Relaxed structures: GaAl4As5

Films of GaAl4As5 with (100) faces were cut to different thicknesses. Each has the bulk's composition, and bare surfaces. Indices refer to the conventional cell of the ordered crystal (I-4m2). On the cubic axes of the simpler crystal in which Al and Ga aren't told apart, (100) is of the type {110}. The in-plane lattice was held at the bulk's, and all atoms relaxed.

GaAl4As5 (I-4m2), relaxed in r2SCAN+D4:
{"group": "I-4m2", "cell": {"a": 4.003, "c": 28.242}, "sites": [["Al", "4e", 0, 0, 0.1999], ["Al", "4e", 0, 0, 0.4001], ["As", "2c", 0, 0.5, 0.25], ["As", "4f", 0, 0.5, 0.05], ["As", "4f", 0, 0.5, 0.6499], ["Ga", "2a", 0, 0, 0]]}

The (100) surface of GaAl4As5 (I-4m2), 4.0 Å film, relaxed in HSE06:
20
Lattice="4.0213 0 0 0 28.3738 0 0 0 15.0075" pbc="T T F"
As 0 7.322 6.21
As 0 18.783 6.228
As 0 24.23 6.218
As 0 1.729 6.374
As 0 12.914 6.377
Al 2.011 8.247 7.22
Al 2.011 19.697 7.243
Al 2.011 25.214 7.156
Al 2.011 2.694 7.335
Ga 2.011 13.944 7.28
Al 0 16.881 7.672
Ga 0 28.131 7.727
Al 0 5.51 7.764
Al 0 22.434 7.788
Al 0 11.028 7.851
As 2.011 15.916 8.634
As 2.011 27.101 8.63
As 2.011 4.596 8.779
As 2.011 10.043 8.789
As 2.011 21.509 8.798

The (100) surface of GaAl4As5 (I-4m2), 4.0 Å film, relaxed in PBEsol:
20
Lattice="4.015 0 0 0 28.3017 0 0 0 15.0075" pbc="T T F"
As 0 7.287 6.127
As 0 18.82 6.177
As 0 24.086 6.196
As 0 1.798 6.41
As 0 12.874 6.458
Al 2.007 25.082 7.135
Al 2.007 8.165 7.201
Ga 2.007 13.912 7.343
Al 2.007 19.668 7.27
Al 2.007 2.741 7.406
Al 0 16.892 7.601
Al 0 5.517 7.737
Ga 0 28.063 7.665
Al 0 22.316 7.807
Al 0 10.931 7.872
As 2.007 27.024 8.55
As 2.007 15.949 8.597
As 2.007 4.669 8.83
As 2.007 9.935 8.811
As 2.007 21.438 8.881

The (100) surface of GaAl4As5 (I-4m2), 4.0 Å film, relaxed in r2SCAN:
20
Lattice="4.0167 0 0 0 28.3391 0 0 0 15.0075" pbc="T T F"
As 0 7.315 6.216
As 0 18.758 6.238
As 0 24.204 6.224
As 0 1.719 6.386
As 0 12.898 6.381
Al 2.008 25.189 7.15
Al 2.008 8.243 7.214
Al 2.008 19.676 7.24
Al 2.008 2.685 7.336
Ga 2.008 13.924 7.274
Al 0 16.854 7.671
Ga 0 28.094 7.733
Al 0 5.506 7.767
Al 0 22.413 7.793
Al 0 11.019 7.858
As 2.008 15.888 8.622
As 2.008 27.068 8.627
As 2.008 4.589 8.77
As 2.008 10.034 8.784
As 2.008 21.485 8.791

The (100) surface of GaAl4As5 (I-4m2), 4.0 Å film, relaxed in r2SCAN+D4:
20
Lattice="4.0031 0 0 0 28.242 0 0 0 15.0075" pbc="T T F"
As 0 7.285 6.208
As 0 18.694 6.224
As 0 24.115 6.216
As 0 1.718 6.375
As 0 12.855 6.379
Al 2.002 25.101 7.148
Al 2.002 8.211 7.214
Al 2.002 19.608 7.236
Al 2.002 2.681 7.336
Ga 2.002 13.881 7.279
Al 0 16.802 7.672
Ga 0 28.002 7.729
Al 0 5.487 7.772
Al 0 22.332 7.794
Al 0 10.98 7.86
As 2.002 15.839 8.633
As 2.002 26.976 8.628
As 2.002 4.573 8.784
As 2.002 9.994 8.792
As 2.002 21.406 8.799

The (100) surface of GaAl4As5 (I-4m2), 6.0 Å film, relaxed in HSE06:
30
Lattice="4.0213 0 0 0 28.3738 0 0 0 17.0151" pbc="T T F"
As 0 1.406 6.264
As 0 7.065 6.287
As 0 12.744 6.288
As 0 18.445 6.285
As 0 24.118 6.286
Al 2.011 2.621 6.867
Al 2.011 8.273 6.89
Ga 2.011 13.972 6.893
Al 2.011 19.655 6.889
Al 2.011 25.328 6.886
Ga 0 0.271 8.508
As 2.011 4.443 8.508
Al 0 5.909 8.508
As 2.011 10.119 8.508
Al 0 11.584 8.508
As 2.011 15.828 8.508
Al 0 17.292 8.508
As 2.011 21.498 8.508
Al 0 22.964 8.508
As 2.011 27.168 8.508
Al 2.011 2.621 10.148
Al 2.011 8.273 10.125
Ga 2.011 13.972 10.122
Al 2.011 19.655 10.126
Al 2.011 25.328 10.129
As 0 7.065 10.728
As 0 12.744 10.727
As 0 18.445 10.73
As 0 24.118 10.729
As 0 1.406 10.751

The (100) surface of GaAl4As5 (I-4m2), 6.0 Å film, relaxed in PBEsol:
30
Lattice="4.015 0 0 0 28.3017 0 0 0 17.0151" pbc="T T F"
As 0 1.384 6.258
As 0 7.037 6.275
As 0 12.711 6.279
As 0 18.385 6.273
As 0 24.048 6.274
Al 2.007 2.604 6.882
Al 2.007 8.245 6.909
Ga 2.007 13.928 6.913
Al 2.007 19.594 6.907
Al 2.007 25.259 6.904
Ga 0 0.293 8.508
As 2.007 4.444 8.508
Al 0 5.915 8.508
As 2.007 10.111 8.508
Al 0 11.581 8.508
As 2.007 15.795 8.508
Al 0 17.265 8.508
As 2.007 21.457 8.508
Al 0 22.929 8.508
As 2.007 27.118 8.508
Al 2.007 2.604 10.133
Al 2.007 8.245 10.106
Ga 2.007 13.928 10.102
Al 2.007 19.594 10.108
Al 2.007 25.259 10.112
As 0 7.037 10.74
As 0 12.711 10.736
As 0 18.385 10.742
As 0 24.048 10.741
As 0 1.384 10.757

The (100) surface of GaAl4As5 (I-4m2), 6.0 Å film, relaxed in r2SCAN:
30
Lattice="4.0167 0 0 0 28.3391 0 0 0 17.0151" pbc="T T F"
As 0 1.402 6.267
As 0 7.057 6.29
As 0 12.732 6.292
As 0 18.425 6.289
As 0 24.095 6.29
Al 2.008 2.616 6.859
Al 2.008 8.263 6.884
Ga 2.008 13.952 6.897
Al 2.008 19.633 6.882
Al 2.008 25.304 6.878
Ga 0 0.271 8.508
As 2.008 4.429 8.508
Al 0 5.894 8.508
As 2.008 10.102 8.508
Al 0 11.566 8.508
As 2.008 15.804 8.508
Al 0 17.266 8.508
As 2.008 21.47 8.508
Al 0 22.935 8.508
As 2.008 27.137 8.508
Al 2.008 8.263 10.131
Ga 2.008 13.952 10.118
Al 2.008 19.633 10.133
Al 2.008 25.304 10.137
Al 2.008 2.616 10.157
As 0 1.402 10.748
As 0 7.057 10.725
As 0 12.732 10.723
As 0 18.425 10.727
As 0 24.095 10.725

The (100) surface of GaAl4As5 (I-4m2), 6.0 Å film, relaxed in r2SCAN+D4:
30
Lattice="4.0031 0 0 0 28.242 0 0 0 17.0151" pbc="T T F"
As 0 1.392 6.264
As 0 7.028 6.288
As 0 12.685 6.291
As 0 18.357 6.287
As 0 24.01 6.288
Al 2.002 2.608 6.857
Al 2.002 8.237 6.883
Ga 2.002 13.906 6.896
Al 2.002 19.567 6.881
Al 2.002 25.221 6.877
Ga 0 0.274 8.508
As 2.002 4.413 8.508
Al 0 5.877 8.508
As 2.002 10.069 8.508
Al 0 11.531 8.508
As 2.002 15.75 8.508
Al 0 17.21 8.508
As 2.002 21.397 8.508
Al 0 22.86 8.508
As 2.002 27.046 8.508
Al 2.002 8.237 10.132
Ga 2.002 13.906 10.119
Al 2.002 19.567 10.134
Al 2.002 25.221 10.138
Al 2.002 2.608 10.158
As 0 7.028 10.727
As 0 12.685 10.724
As 0 18.357 10.729
As 0 24.01 10.728
As 0 1.392 10.751

The (100) surface of GaAl4As5 (I-4m2), 8.0 Å film, relaxed in HSE06:
40
Lattice="4.0213 0 0 0 28.3738 0 0 0 19.0226" pbc="T T F"
As 0 12.747 6.237
As 0 18.457 6.239
As 0 1.394 6.283
As 0 7.056 6.268
As 0 24.118 6.281
Al 2.011 2.549 7.008
Al 2.011 8.202 6.994
Ga 2.011 13.913 6.96
Al 2.011 19.592 6.982
Al 2.011 25.259 7.014
Al 0 17.19 8.345
Ga 0 0.157 8.421
Al 0 5.819 8.393
Al 0 11.496 8.358
Al 0 22.86 8.392
As 2.011 10.066 8.542
As 2.011 15.763 8.525
As 2.011 4.389 8.585
As 2.011 21.428 8.563
As 2.011 27.093 8.596
As 0 12.907 10.426
As 0 18.576 10.438
As 0 1.577 10.497
As 0 7.241 10.459
As 0 24.253 10.48
Al 2.011 8.673 10.63
Ga 2.011 14.344 10.602
Al 2.011 20.006 10.63
Al 2.011 3.003 10.677
Al 2.011 25.683 10.664
Al 0 5.406 12.04
Al 0 11.073 12.009
Al 0 16.736 12.015
Al 0 22.389 12.028
Ga 0 28.1 12.062
As 2.011 9.932 12.741
As 2.011 15.581 12.74
As 2.011 4.27 12.784
As 2.011 21.242 12.754
As 2.011 26.933 12.785

The (100) surface of GaAl4As5 (I-4m2), 8.0 Å film, relaxed in PBEsol:
40
Lattice="4.015 0 0 0 28.3017 0 0 0 19.0226" pbc="T T F"
As 0 12.72 6.234
As 0 18.4 6.23
As 0 1.375 6.279
As 0 7.033 6.257
As 0 24.049 6.269
Al 2.007 2.525 7.034
Al 2.007 8.17 7.022
Ga 2.007 13.871 6.985
Al 2.007 19.526 7.012
Al 2.007 25.182 7.038
Al 0 17.154 8.346
Ga 0 0.164 8.421
Al 0 5.815 8.389
Al 0 11.483 8.361
Al 0 22.814 8.391
As 2.007 10.053 8.55
As 2.007 15.727 8.536
As 2.007 4.386 8.59
As 2.007 21.383 8.572
As 2.007 27.037 8.599
As 0 12.886 10.424
As 0 18.537 10.432
As 0 1.576 10.487
As 0 7.232 10.45
As 0 24.204 10.473
Al 2.007 8.663 10.632
Ga 2.007 14.315 10.601
Al 2.007 19.966 10.634
Al 2.007 3.003 10.677
Al 2.007 25.634 10.662
Al 0 5.376 12.011
Al 0 11.032 11.984
Al 0 16.676 11.989
Al 0 22.321 12.001
Ga 0 28.022 12.037
As 2.007 15.525 12.744
As 2.007 4.249 12.793
As 2.007 9.898 12.753
As 2.007 21.183 12.766
As 2.007 26.871 12.789

The (100) surface of GaAl4As5 (I-4m2), 8.0 Å film, relaxed in r2SCAN:
40
Lattice="4.0167 0 0 0 28.3391 0 0 0 19.0226" pbc="T T F"
As 0 12.736 6.246
As 0 18.433 6.245
As 0 1.384 6.291
As 0 7.047 6.274
As 0 24.092 6.289
Al 2.008 2.544 6.997
Al 2.008 8.199 6.979
Ga 2.008 13.898 6.96
Al 2.008 19.574 6.968
Al 2.008 25.239 7
Al 0 17.167 8.35
Ga 0 0.156 8.428
Al 0 5.809 8.395
Al 0 11.482 8.364
Al 0 22.83 8.396
As 2.008 10.052 8.535
As 2.008 15.741 8.521
As 2.008 4.379 8.577
As 2.008 21.399 8.557
As 2.008 27.061 8.591
As 0 12.891 10.432
As 0 18.548 10.446
As 0 1.572 10.501
As 0 7.229 10.465
As 0 24.222 10.487
Al 2.008 8.661 10.626
Ga 2.008 14.326 10.594
Al 2.008 19.978 10.627
Al 2.008 2.997 10.673
Al 2.008 25.652 10.659
Al 0 11.069 12.023
Al 0 16.713 12.025
Al 0 22.369 12.043
Al 0 5.404 12.054
Ga 0 28.067 12.063
As 2.008 9.922 12.734
As 2.008 15.554 12.731
As 2.008 21.217 12.748
As 2.008 4.263 12.777
As 2.008 26.906 12.776

The (100) surface of GaAl4As5 (I-4m2), 8.0 Å film, relaxed in r2SCAN+D4:
40
Lattice="4.0031 0 0 0 28.242 0 0 0 19.0226" pbc="T T F"
As 0 12.69 6.245
As 0 18.367 6.242
As 0 1.376 6.291
As 0 7.02 6.274
As 0 24.008 6.288
Al 2.002 2.535 7.001
Al 2.002 8.171 6.983
Ga 2.002 13.85 6.963
Al 2.002 19.507 6.97
Al 2.002 25.154 7.003
Al 0 17.11 8.348
Ga 0 0.158 8.43
Al 0 5.79 8.396
Al 0 11.444 8.363
Al 0 22.755 8.395
As 2.002 10.018 8.54
As 2.002 15.688 8.524
As 2.002 4.363 8.582
As 2.002 21.326 8.561
As 2.002 26.969 8.596
As 0 12.848 10.426
As 0 18.484 10.44
As 0 1.567 10.498
As 0 7.205 10.462
As 0 24.139 10.483
Al 2.002 8.634 10.627
Ga 2.002 14.279 10.593
Al 2.002 19.911 10.626
Al 2.002 2.989 10.675
Al 2.002 25.565 10.66
Al 0 11.033 12.019
Al 0 16.656 12.022
Al 0 22.292 12.039
Al 0 5.386 12.052
Ga 0 27.971 12.06
As 2.002 9.887 12.735
As 2.002 15.497 12.731
As 2.002 21.141 12.749
As 2.002 4.246 12.78
As 2.002 26.811 12.777
